Relaxed structures: InGa3Al2Sb6

In InGa3Al2Sb6, one Ga atom in 9 (site 3 of 3) was replaced by Zn, Cd or Pb. All runs used one cell of 36 atoms, in which the atoms and the lattice relaxed.

Zn substituting for Ga (site 3 of 3) in InGa3Al2Sb6 (P3m1), 1 in 9, relaxed in PBEsol (VASP):
{"group": "P31m", "cell": {"a": 7.578, "c": 21.45}, "sites": [["Al", "3c", 0, 0.3352, 0.3324], ["Al", "3c", 0, 0.6669, "1/6"], ["Ga", "1a", 0, 0, 0.0022], ["Ga", "2b", "1/3", "2/3", 0.0023], ["Ga", "2b", "1/3", "2/3", 0.4918], ["Ga", "3c", 0, 0.333, 0.8388], ["In", "3c", 0, 0.6696, 0.6677], ["Sb", "1a", 0, 0, 0.1256], ["Sb", "1a", 0, 0, 0.6145], ["Sb", "2b", "1/3", "2/3", 0.1259], ["Sb", "2b", "1/3", "2/3", 0.6161], ["Sb", "3c", 0, 0.3298, 0.4565], ["Sb", "3c", 0, 0.3333, 0.9623], ["Sb", "3c", 0, 0.6662, 0.7989], ["Sb", "3c", 0, 0.6679, 0.291], ["Zn", "1a", 0, 0, 0.4927]]}

Cd substituting for Ga (site 3 of 3) in InGa3Al2Sb6 (P3m1), 1 in 9, relaxed in PBEsol (VASP):
{"group": "P31m", "cell": {"a": 7.609, "c": 21.522}, "sites": [["Al", "3c", 0, 0.3372, 0.3306], ["Al", "3c", 0, 0.6675, 0.1657], ["Cd", "1a", 0, 0, 0.4933], ["Ga", "1a", 0, 0, 0.002], ["Ga", "2b", "1/3", "2/3", 0.0022], ["Ga", "2b", "1/3", "2/3", 0.4924], ["Ga", "3c", 0, 0.3325, 0.8395], ["In", "3c", 0, 0.6652, 0.6692], ["Sb", "1a", 0, 0, 0.1249], ["Sb", "1a", 0, 0, 0.6215], ["Sb", "2b", "1/3", "2/3", 0.1256], ["Sb", "2b", "1/3", "2/3", 0.6164], ["Sb", "3c", 0, 0.3331, 0.9627], ["Sb", "3c", 0, 0.3445, 0.4541], ["Sb", "3c", 0, 0.6652, 0.8001], ["Sb", "3c", 0, 0.6693, 0.2897]]}

Pb substituting for Ga (site 3 of 3) in InGa3Al2Sb6 (P3m1), 1 in 9, relaxed in PBEsol (VASP):
{"group": "P31m", "cell": {"a": 7.67, "c": 21.524}, "sites": [["Al", "3c", 0, 0.3372, 0.3274], ["Al", "3c", 0, 0.6681, 0.1632], ["Ga", "1a", 0, 0, 0.9997], ["Ga", "2b", "1/3", "2/3", 0.0005], ["Ga", "2b", "1/3", "2/3", 0.4973], ["Ga", "3c", 0, 0.3331, 0.8401], ["In", "3c", 0, 0.661, 0.6717], ["Pb", "1a", 0, 0, 0.4933], ["Sb", "1a", 0, 0, 0.1232], ["Sb", "1a", 0, 0, 0.6279], ["Sb", "2b", "1/3", "2/3", 0.1246], ["Sb", "2b", "1/3", "2/3", 0.6196], ["Sb", "3c", 0, 0.3334, 0.9632], ["Sb", "3c", 0, 0.3637, 0.4515], ["Sb", "3c", 0, 0.6658, 0.8021], ["Sb", "3c", 0, 0.6696, 0.288]]}
